Relaxed structures: MnCo2Al

In MnCo2Al, one Mn atom in 8 was replaced by Ti, V or Mo. All runs used one cell of 32 atoms, in which the atoms and the lattice relaxed.

Ti substituting for Mn in MnCo2Al (Fm-3m), 1 in 8, spin-polarized, relaxed in PBEsol:
{"group": "Fm-3m", "cell": {"a": 11.286}, "sites": [["Al", "8c", 0.25, 0.25, 0.25], ["Al", "24e", 0, 0, 0.2522], ["Co", "32f", 0.1255, 0.1255, 0.3745], ["Co", "32f", 0.1256, 0.1256, 0.1256], ["Mn", "4b", 0, 0, 0.5], ["Mn", "24d", 0, 0.25, 0.25], ["Ti", "4a", 0, 0, 0]]}

Ti substituting for Mn in MnCo2Al (Fm-3m), 1 in 8, spin-polarized, relaxed in r2SCAN (doubtful):
{"group": "Fm-3m", "cell": {"a": 11.358}, "sites": [["Al", "8c", 0.25, 0.25, 0.25], ["Al", "24e", 0, 0, 0.2522], ["Co", "32f", 0.1254, 0.1254, 0.1254], ["Co", "32f", 0.1254, 0.1254, 0.3746], ["Mn", "4b", 0, 0, 0.5], ["Mn", "24d", 0, 0.25, 0.25], ["Ti", "4a", 0, 0, 0]]}

V substituting for Mn in MnCo2Al (Fm-3m), 1 in 8, spin-polarized, relaxed in PBEsol:
{"group": "Fm-3m", "cell": {"a": 11.269}, "sites": [["Al", "8c", 0.25, 0.25, 0.25], ["Al", "24e", 0, 0, 0.252], ["Co", "32f", 0.1236, 0.1236, 0.1236], ["Co", "32f", 0.1253, 0.1253, 0.3747], ["Mn", "4b", 0, 0, 0.5], ["Mn", "24d", 0, 0.25, 0.25], ["V", "4a", 0, 0, 0]]}

V substituting for Mn in MnCo2Al (Fm-3m), 1 in 8, spin-polarized, relaxed in r2SCAN (doubtful):
{"group": "Fm-3m", "cell": {"a": 11.342}, "sites": [["Al", "8c", 0.25, 0.25, 0.25], ["Al", "24e", 0, 0, 0.2521], ["Co", "32f", 0.1234, 0.1234, 0.1234], ["Co", "32f", 0.1252, 0.1252, 0.3748], ["Mn", "4b", 0, 0, 0.5], ["Mn", "24d", 0, 0.25, 0.25], ["V", "4a", 0, 0, 0]]}

Mo substituting for Mn in MnCo2Al (Fm-3m), 1 in 8, spin-polarized, relaxed in PBEsol:
{"group": "Fm-3m", "cell": {"a": 11.312}, "sites": [["Al", "8c", 0.25, 0.25, 0.25], ["Al", "24e", 0, 0, 0.2534], ["Co", "32f", 0.1248, 0.1248, 0.1248], ["Co", "32f", 0.1254, 0.1254, 0.3746], ["Mn", "4b", 0, 0, 0.5], ["Mn", "24d", 0, 0.25, 0.25], ["Mo", "4a", 0, 0, 0]]}

Mo substituting for Mn in MnCo2Al (Fm-3m), 1 in 8, spin-polarized, relaxed in r2SCAN:
{"group": "Fm-3m", "cell": {"a": 11.383}, "sites": [["Al", "8c", 0.25, 0.25, 0.25], ["Al", "24e", 0, 0, 0.2535], ["Co", "32f", 0.1244, 0.1244, 0.1244], ["Co", "32f", 0.1253, 0.1253, 0.3747], ["Mn", "4b", 0, 0, 0.5], ["Mn", "24d", 0, 0.25, 0.25], ["Mo", "4a", 0, 0, 0]]}
